Relaxed structures: MgCN2

In MgCN2, every Mg atom was replaced by Ca or Sn. Each began in the structure of MgCN2, and the atoms and the lattice relaxed within its symmetry.

MgCN2 (P63/mmc), relaxed in AM05 (SIESTA):
{"group": "P6_3/mmc", "cell": {"a": 3.293, "c": 9.514}, "sites": [["C", "2c", "1/3", "2/3", 0.25], ["Mg", "2a", 0, 0, 0], ["N", "4f", "1/3", "2/3", 0.1183]]}

CaCN2 (P63/mmc), relaxed in AM05 (SIESTA):
{"group": "P6_3/mmc", "cell": {"a": 3.697, "c": 9.859}, "sites": [["C", "2c", "1/3", "2/3", 0.25], ["Ca", "2a", 0, 0, 0], ["N", "4f", "1/3", "2/3", 0.1224]]}

SnCN2 (P63/mmc), unstable to distortion according to a learned potential, relaxed in AM05 (SIESTA):
{"group": "P6_3/mmc", "cell": {"a": 3.904, "c": 10.052}, "sites": [["C", "2c", "1/3", "2/3", 0.25], ["N", "4f", "1/3", "2/3", 0.1244], ["Sn", "2a", 0, 0, 0]]}
